Relaxed structures: Hf2AuCuSi4

In Hf2AuCuSi4, one Cu atom in 4 was replaced by Mn or Ag. All runs used one cell of 32 atoms, in which the atoms and the lattice relaxed.

Mn substituting for Cu in Hf2AuCuSi4 (P-4m2), 1 in 4, spin-polarized, relaxed in PBEsol (VASP):
{"group": "I-4m2", "cell": {"a": 7.436, "c": 18.053}, "sites": [["Au", "8g", 0.2499, 0.2499, 0.5], ["Cu", "2b", 0, 0, 0.5], ["Cu", "4f", 0, 0.5, 0.0013], ["Hf", "8i", 0, 0.2487, 0.3635], ["Hf", "8i", 0, 0.2519, 0.865], ["Mn", "2a", 0, 0, 0], ["Si", "2c", 0, 0.5, 0.25], ["Si", "2d", 0, 0.5, 0.75], ["Si", "4e", 0, 0, 0.2493], ["Si", "8h", 0.2493, 0.2507, 0.25], ["Si", "8i", 0, 0.2493, 0.5964], ["Si", "8i", 0, 0.2519, 0.0966]]}

Ag substituting for Cu in Hf2AuCuSi4 (P-4m2), 1 in 4, relaxed in PBEsol (VASP):
{"group": "I-4m2", "cell": {"a": 7.463, "c": 18.089}, "sites": [["Ag", "2a", 0, 0, 0], ["Au", "8g", 0.244, 0.244, 0.5], ["Cu", "2b", 0, 0, 0.5], ["Cu", "4f", 0, 0.5, 0.0008], ["Hf", "8i", 0, 0.2484, 0.3637], ["Hf", "8i", 0, 0.2502, 0.8637], ["Si", "2c", 0, 0.5, 0.25], ["Si", "2d", 0, 0.5, 0.75], ["Si", "4e", 0, 0, 0.2498], ["Si", "8h", 0.2495, 0.2505, 0.75], ["Si", "8i", 0, 0.2515, 0.597], ["Si", "8i", 0, 0.2555, 0.0991]]}
